Relaxed structures: Ga4Al2PAs5

In Ga4Al2PAs5, a fraction x of the As atoms was replaced by Sb. Every composition used one cell of 12 atoms with 5 of these sites, and the atoms and the lattice relaxed.

Ga4Al2PAs5 (R3), relaxed in PBEsol (VASP):
{"group": "R3", "cell": {"a": 6.875, "c": 19.616}, "sites": [["Al", "3a", 0, 0, 0.1655], ["Al", "3a", 0, 0, 0.8353], ["As", "3a", 0, 0, 0.0404], ["As", "3a", 0, 0, 0.7098], ["As", "9b", 0.0032, 0.6693, 0.2088], ["Ga", "3a", 0, 0, 0.4971], ["Ga", "9b", 0.0025, 0.6765, 0.334], ["P", "3a", 0, 0, 0.3753]]}

Ga4Al2PSb2As3 (P1), relaxed in PBEsol (VASP):
12
Lattice="3.52 2.0277 6.7048 -3.5383 2.0247 6.7154 -0.0118 -4.0838 6.7196" pbc="T T T"
Sb -0.001 -0.015 0.802
Al -0.048 -0.156 3.419
Ga -2.271 -0.124 6.644
Ga 1.216 -1.882 6.761
Ga 0.989 2.019 6.783
P -0.05 0.012 7.515
Ga -0.087 0.061 9.918
Sb 1.13 -2.033 10.898
As 1.155 1.959 10.873
As -2.303 -0.016 10.983
As -0.005 0.023 14.342
Al 0.117 -0.014 16.835

Ga4Al2PSb2As3 (P1), relaxed in r2SCAN (VASP):
12
Lattice="3.5255 2.0323 6.7228 -3.5449 2.0302 6.7336 -0.0115 -4.0904 6.7367" pbc="T T T"
Sb 0 -0.018 0.816
Al -0.051 -0.148 3.433
Ga -2.276 -0.121 6.666
Ga 1.216 -1.893 6.769
Ga 0.997 2.018 6.802
P -0.047 0.009 7.542
Ga -0.085 0.067 9.958
Sb 1.137 -2.036 10.93
As 1.158 1.978 10.904
As -2.319 -0.012 11
As -0.005 0.019 14.371
Al 0.114 -0.01 16.864

Ga4Al2PSb3As2 (P1), relaxed in PBEsol (VASP):
12
Lattice="3.58 2.0508 6.807 -3.5744 2.0516 6.8038 0.0036 -4.1414 6.8172" pbc="T T T"
Sb 0.007 -0.009 0.808
Al 0.114 -0.119 3.43
Ga 1.236 -1.927 6.81
Ga -2.295 -0.148 6.825
Ga 1.008 2.025 6.941
P -0.037 -0.033 7.624
Ga -0.098 -0.044 10.023
Sb 1.201 1.995 11.011
Sb 1.169 -2.042 11.126
As -2.302 -0.009 11.102
As -0.022 0.005 14.547
Al 0.068 0.1 17.04

Ga4Al2PSb3As2 (P1), relaxed in r2SCAN (VASP):
12
Lattice="3.5877 2.0567 6.8264 -3.5836 2.0575 6.824 0.0028 -4.1516 6.8366" pbc="T T T"
Sb 0.012 -0.006 0.824
Al 0.104 -0.12 3.445
Ga 1.24 -1.934 6.823
Ga -2.298 -0.14 6.852
Ga 1.02 2.032 6.955
P -0.031 -0.03 7.653
Ga -0.102 -0.043 10.065
As -2.324 -0.011 11.124
Sb 1.198 2.006 11.051
Sb 1.172 -2.054 11.151
As -0.017 0.007 14.58
Al 0.063 0.097 17.073

Ga4Al2PSb4As (P1), relaxed in PBEsol (VASP):
12
Lattice="3.6349 2.0829 6.8946 -3.6112 2.0825 6.8823 0.0116 -4.1881 6.8953" pbc="T T T"
Sb 0.014 -0.017 0.76
Al 0.113 -0.106 3.395
Ga 1.155 -1.929 6.856
Ga -2.23 -0.066 6.87
Ga 1.073 1.934 7.001
P -0.025 -0.04 7.761
Ga -0.089 -0.029 10.196
Sb 1.258 2.039 11.139
As -2.345 0.046 11.227
Sb 1.174 -2.087 11.258
Sb 0 0.008 14.726
Al 0.087 0.127 17.382

Ga4Al2PSb4As (P1), relaxed in r2SCAN (VASP):
12
Lattice="3.6432 2.0897 6.9203 -3.6215 2.0884 6.9093 0.0097 -4.1996 6.9213" pbc="T T T"
Sb 0.014 -0.014 0.789
Al 0.104 -0.11 3.426
Ga 1.155 -1.939 6.879
Ga -2.238 -0.054 6.905
Ga 1.085 1.942 7.016
P -0.022 -0.035 7.789
Ga -0.091 -0.028 10.241
Sb 1.255 2.051 11.193
Sb 1.181 -2.099 11.292
As -2.365 0.037 11.263
Sb 0.002 0.01 14.767
Al 0.084 0.125 17.425

Ga4Al2PSb5 (R3), relaxed in PBEsol (VASP):
{"group": "R3", "cell": {"a": 7.344, "c": 20.962}, "sites": [["Al", "3a", 0, 0, 0.1606], ["Al", "3a", 0, 0, 0.8382], ["Ga", "3a", 0, 0, 0.5086], ["Ga", "9b", 0.0297, 0.6745, 0.3308], ["P", "3a", 0, 0, 0.6245], ["Sb", "3a", 0, 0, 0.2876], ["Sb", "3a", 0, 0, 0.964], ["Sb", "9b", 0.0016, 0.6581, 0.1241]]}
